Relaxed structures: Mg6ZrSn

In Mg6ZrSn, every Mg atom was replaced by Li or Al. Each began in the structure of Mg6ZrSn, and the atoms and the lattice relaxed within its symmetry.

Mg6ZrSn (Amm2), relaxed in r2SCAN (our DFT code):
{"group": "Amm2", "cell": {"a": 5.134, "b": 6.11, "c": 11.305}, "sites": [["Mg", "2a", 0, 0, 0.004], ["Mg", "2a", 0, 0, 0.4998], ["Mg", "4d", 0, 0.2414, 0.7548], ["Mg", "4e", 0.5, 0.2496, 0.4091], ["Sn", "2b", 0.5, 0, 0.1623], ["Zr", "2b", 0.5, 0, 0.656]]}

Mg6ZrSn (Amm2), relaxed in PBEsol (our DFT code):
{"group": "Amm2", "cell": {"a": 5.116, "b": 6.087, "c": 11.238}, "sites": [["Mg", "2a", 0, 0, 0.0026], ["Mg", "2a", 0, 0, 0.501], ["Mg", "4d", 0, 0.2419, 0.7535], ["Mg", "4e", 0.5, 0.2493, 0.4099], ["Sn", "2b", 0.5, 0, 0.162], ["Zr", "2b", 0.5, 0, 0.6575]]}

Mg6ZrSn (Amm2), relaxed in GAM (VASP):
{"group": "Amm2", "cell": {"a": 5.131, "b": 6.155, "c": 11.156}, "sites": [["Mg", "2a", 0, 0, 0.0016], ["Mg", "2a", 0, 0, 0.4997], ["Mg", "4d", 0, 0.244, 0.7527], ["Mg", "4e", 0.5, 0.2491, 0.4106], ["Sn", "2b", 0.5, 0, 0.1629], ["Zr", "2b", 0.5, 0, 0.6591]]}

Mg6ZrSn (Amm2), relaxed in r2SCAN+rVV10 (our DFT code):
{"group": "Amm2", "cell": {"a": 5.118, "b": 6.098, "c": 11.281}, "sites": [["Mg", "2a", 0, 0, 0.0041], ["Mg", "2a", 0, 0, 0.4997], ["Mg", "4d", 0, 0.2415, 0.7548], ["Mg", "4e", 0.5, 0.2497, 0.4091], ["Sn", "2b", 0.5, 0, 0.1623], ["Zr", "2b", 0.5, 0, 0.6559]]}

Li6ZrSn (Amm2), unstable to distortion according to a learned potential, relaxed in PBEsol (our DFT code):
{"group": "Amm2", "cell": {"a": 4.764, "b": 5.806, "c": 11.053}, "sites": [["Li", "2a", 0, 0, 0.0221], ["Li", "2a", 0, 0, 0.4943], ["Li", "4d", 0, 0.2467, 0.2507], ["Li", "4e", 0.5, 0.2457, 0.9044], ["Sn", "2b", 0.5, 0, 0.1718], ["Zr", "2b", 0.5, 0, 0.6514]]}

Li6ZrSn (Amm2), unstable to distortion according to a learned potential, relaxed in GAM (VASP):
{"group": "Amm2", "cell": {"a": 4.787, "b": 5.944, "c": 11.076}, "sites": [["Li", "2a", 0, 0, 0.0123], ["Li", "2a", 0, 0, 0.4815], ["Li", "4d", 0, 0.2437, 0.7615], ["Li", "4e", 0.5, 0.2322, 0.9047], ["Sn", "2b", 0.5, 0, 0.1764], ["Zr", "2b", 0.5, 0, 0.6474]]}

Li6ZrSn (Amm2), unstable to distortion according to a learned potential, relaxed in r2SCAN+rVV10 (our DFT code):
{"group": "Amm2", "cell": {"a": 4.793, "b": 5.833, "c": 11.228}, "sites": [["Li", "2a", 0, 0, 0.0233], ["Li", "2a", 0, 0, 0.4951], ["Li", "4d", 0, 0.2441, 0.2507], ["Li", "4e", 0.5, 0.2469, 0.9041], ["Sn", "2b", 0.5, 0, 0.1703], ["Zr", "2b", 0.5, 0, 0.6517]]}

Al6ZrSn (Amm2), relaxed in PBEsol (our DFT code):
{"group": "Amm2", "cell": {"a": 4.97, "b": 5.819, "c": 9.935}, "sites": [["Al", "2a", 0, 0, 0.4975], ["Al", "2a", 0, 0, 0.9797], ["Al", "4d", 0, 0.2471, 0.2474], ["Al", "4e", 0.5, 0.2449, 0.4198], ["Sn", "2b", 0.5, 0, 0.1653], ["Zr", "2b", 0.5, 0, 0.673]]}

Al6ZrSn (Amm2), relaxed in GAM (VASP):
{"group": "Amm2", "cell": {"a": 4.801, "b": 5.836, "c": 9.862}, "sites": [["Al", "2a", 0, 0, 0.4952], ["Al", "2a", 0, 0, 0.9818], ["Al", "4d", 0, 0.2436, 0.2497], ["Al", "4e", 0.5, 0.2425, 0.4184], ["Sn", "2b", 0.5, 0, 0.1641], ["Zr", "2b", 0.5, 0, 0.6726]]}

Al6ZrSn (Amm2), relaxed in r2SCAN+rVV10 (our DFT code):
{"group": "Amm2", "cell": {"a": 4.962, "b": 5.828, "c": 9.896}, "sites": [["Al", "2a", 0, 0, 0.4971], ["Al", "2a", 0, 0, 0.9754], ["Al", "4d", 0, 0.2439, 0.2458], ["Al", "4e", 0.5, 0.2439, 0.4218], ["Sn", "2b", 0.5, 0, 0.1666], ["Zr", "2b", 0.5, 0, 0.6757]]}

Li6ZrSn (Amm2), held on the lattice of Mg6ZrSn, relaxed in r2SCAN (our DFT code):
{"group": "Amm2", "cell": {"a": 5.131, "b": 6.11, "c": 11.309}, "sites": [["Li", "2a", 0, 0, 0.0176], ["Li", "2a", 0, 0, 0.5008], ["Li", "4d", 0, 0.2456, 0.2452], ["Li", "4e", 0.5, 0.2479, 0.4079], ["Sn", "2b", 0.5, 0, 0.1684], ["Zr", "2b", 0.5, 0, 0.6569]]}

Li6ZrSn (Amm2), held on the lattice of Mg6ZrSn, relaxed in PBEsol (our DFT code):
{"group": "Amm2", "cell": {"a": 5.116, "b": 6.087, "c": 11.238}, "sites": [["Li", "2a", 0, 0, 0.0178], ["Li", "2a", 0, 0, 0.5011], ["Li", "4d", 0, 0.2484, 0.2454], ["Li", "4e", 0.5, 0.2488, 0.4072], ["Sn", "2b", 0.5, 0, 0.1694], ["Zr", "2b", 0.5, 0, 0.6562]]}

Li6ZrSn (Amm2), held on the lattice of Mg6ZrSn, relaxed in GAM (VASP):
{"group": "Amm2", "cell": {"a": 5.131, "b": 6.155, "c": 11.159}, "sites": [["Li", "2a", 0, 0, 0.0046], ["Li", "2a", 0, 0, 0.488], ["Li", "4d", 0, 0.2463, 0.7561], ["Li", "4e", 0.5, 0.2395, 0.9086], ["Sn", "2b", 0.5, 0, 0.1728], ["Zr", "2b", 0.5, 0, 0.655]]}

Li6ZrSn (Amm2), held on the lattice of Mg6ZrSn, relaxed in r2SCAN+rVV10 (our DFT code):
{"group": "Amm2", "cell": {"a": 5.12, "b": 6.097, "c": 11.279}, "sites": [["Li", "2a", 0, 0, 0.0173], ["Li", "2a", 0, 0, 0.5002], ["Li", "4d", 0, 0.2455, 0.2456], ["Li", "4e", 0.5, 0.2484, 0.4079], ["Sn", "2b", 0.5, 0, 0.1685], ["Zr", "2b", 0.5, 0, 0.657]]}
